Relaxed structures: MgHg3S4

In MgHg3S4, one S atom in 32 was replaced by P or Cl. All runs used one cell of 64 atoms, in which the atoms and the lattice relaxed.

P substituting for S in MgHg3S4 (P-43m), 1 in 32, relaxed in r2SCAN (our DFT code):
{"group": "R3m", "cell": {"a": 16.565, "c": 20.312}, "sites": [["Hg", "9b", 0.0832, 0.1663, 0.1671], ["Hg", "9b", 0.0848, 0.1695, 0.6687], ["Hg", "9b", 0.1516, 0.0758, 0.3332], ["Hg", "9b", 0.167, 0.0835, 0.8337], ["Hg", "18c", 0.0011, 0.2508, 0.9993], ["Hg", "18c", 0.0845, 0.417, 0.1636], ["Mg", "3a", 0, 0, 0.0002], ["Mg", "3a", 0, 0, 0.5108], ["Mg", "9b", 0.0007, 0.5004, 0.5003], ["Mg", "9b", 0.1671, 0.3343, 0.3332], ["P", "3a", 0, 0, 0.3871], ["S", "3a", 0, 0, 0.879], ["S", "9b", 0.0807, 0.1615, 0.0405], ["S", "9b", 0.0824, 0.1648, 0.5427], ["S", "9b", 0.167, 0.3339, 0.2118], ["S", "9b", 0.1678, 0.3357, 0.7127], ["S", "9b", 0.171, 0.0855, 0.7075], ["S", "9b", 0.1729, 0.0865, 0.2071], ["S", "18c", 0.0045, 0.252, 0.3719], ["S", "18c", 0.0045, 0.2527, 0.8732]]}

P substituting for S in MgHg3S4 (P-43m), 1 in 32, relaxed in PBEsol (our DFT code):
{"group": "R3m", "cell": {"a": 16.452, "c": 20.157}, "sites": [["Hg", "9b", 0.083, 0.166, 0.1672], ["Hg", "9b", 0.0846, 0.1691, 0.6682], ["Hg", "9b", 0.1533, 0.0767, 0.3339], ["Hg", "9b", 0.1669, 0.0834, 0.8335], ["Hg", "18c", 0.0009, 0.2505, 0.9994], ["Hg", "18c", 0.0841, 0.4167, 0.1639], ["Mg", "3a", 0, 0, 0.0001], ["Mg", "3a", 0, 0, 0.5103], ["Mg", "9b", 0.0006, 0.5003, 0.5002], ["Mg", "9b", 0.1669, 0.3339, 0.3332], ["P", "3a", 0, 0, 0.3861], ["S", "3a", 0, 0, 0.8781], ["S", "9b", 0.0812, 0.1625, 0.0407], ["S", "9b", 0.083, 0.1659, 0.5425], ["S", "9b", 0.1669, 0.3337, 0.2109], ["S", "9b", 0.1677, 0.3354, 0.7117], ["S", "9b", 0.1701, 0.085, 0.7075], ["S", "9b", 0.1718, 0.0859, 0.2075], ["S", "18c", 0.0033, 0.2515, 0.3722], ["S", "18c", 0.0035, 0.2521, 0.8735]]}

Cl substituting for S in MgHg3S4 (P-43m), 1 in 32, relaxed in r2SCAN (our DFT code):
{"group": "R3m", "cell": {"a": 16.625, "c": 20.382}, "sites": [["Cl", "3a", 0, 0, 0.381], ["Hg", "9b", 0.0817, 0.1634, 0.6668], ["Hg", "9b", 0.0848, 0.1697, 0.1655], ["Hg", "9b", 0.1659, 0.0829, 0.8336], ["Hg", "9b", 0.1974, 0.0987, 0.327], ["Hg", "18c", 0.0013, 0.2508, 0.503], ["Hg", "18c", 0.0859, 0.4165, 0.6665], ["Mg", "3a", 0, 0, 0.0005], ["Mg", "3a", 0, 0, 0.498], ["Mg", "9b", 0.0001, 0.5001, 0.4989], ["Mg", "9b", 0.0009, 0.5004, 0.9996], ["S", "3a", 0, 0, 0.8796], ["S", "9b", 0.0023, 0.5012, 0.3786], ["S", "9b", 0.0799, 0.1599, 0.5402], ["S", "9b", 0.0808, 0.1616, 0.0402], ["S", "9b", 0.1669, 0.3337, 0.2128], ["S", "9b", 0.1714, 0.0857, 0.2052], ["S", "9b", 0.1732, 0.0866, 0.7073], ["S", "18c", 0.006, 0.2528, 0.8739], ["S", "18c", 0.0062, 0.2544, 0.3755]]}

Cl substituting for S in MgHg3S4 (P-43m), 1 in 32, relaxed in PBEsol (our DFT code):
{"group": "R3m", "cell": {"a": 16.503, "c": 20.236}, "sites": [["Cl", "3a", 0, 0, 0.3798], ["Hg", "9b", 0.082, 0.164, 0.6668], ["Hg", "9b", 0.0848, 0.1696, 0.1653], ["Hg", "9b", 0.166, 0.083, 0.8337], ["Hg", "9b", 0.1956, 0.0978, 0.327], ["Hg", "18c", 0.0011, 0.2507, 0.5028], ["Hg", "18c", 0.0854, 0.4165, 0.6667], ["Mg", "3a", 0, 0, 0.0003], ["Mg", "3a", 0, 0, 0.4981], ["Mg", "9b", 0.0003, 0.5001, 0.4991], ["Mg", "9b", 0.0004, 0.5002, 0.9996], ["S", "3a", 0, 0, 0.8787], ["S", "9b", 0.002, 0.501, 0.3779], ["S", "9b", 0.0805, 0.1609, 0.5405], ["S", "9b", 0.0813, 0.1627, 0.0403], ["S", "9b", 0.1669, 0.3337, 0.2119], ["S", "9b", 0.1702, 0.0851, 0.2053], ["S", "9b", 0.1719, 0.0859, 0.7077], ["S", "18c", 0.0048, 0.2522, 0.8743], ["S", "18c", 0.0054, 0.2539, 0.3759]]}

Cl substituting for S in MgHg3S4 (P-43m), 1 in 32, relaxed in HSE06 (VASP):
{"group": "R3m", "cell": {"a": 16.631, "c": 20.393}, "sites": [["Cl", "3a", 0, 0, 0.3831], ["Hg", "9b", 0.0821, 0.1642, 0.6671], ["Hg", "9b", 0.0847, 0.1694, 0.1656], ["Hg", "9b", 0.1659, 0.083, 0.8336], ["Hg", "9b", 0.1965, 0.0982, 0.327], ["Hg", "18c", 0.001, 0.2505, 0.5024], ["Hg", "18c", 0.086, 0.4168, 0.6664], ["Mg", "3a", 0, 0, 0.0004], ["Mg", "3a", 0, 0, 0.5], ["Mg", "9b", 0.0004, 0.5002, 0.9995], ["Mg", "9b", 0.0005, 0.5003, 0.499], ["S", "3a", 0, 0, 0.8794], ["S", "9b", 0.0018, 0.5009, 0.3786], ["S", "9b", 0.0803, 0.1607, 0.5406], ["S", "9b", 0.0809, 0.1617, 0.0404], ["S", "9b", 0.1669, 0.3337, 0.2125], ["S", "9b", 0.1715, 0.0858, 0.2053], ["S", "9b", 0.1727, 0.0864, 0.7074], ["S", "18c", 0.0055, 0.2527, 0.8739], ["S", "18c", 0.006, 0.2543, 0.3752]]}
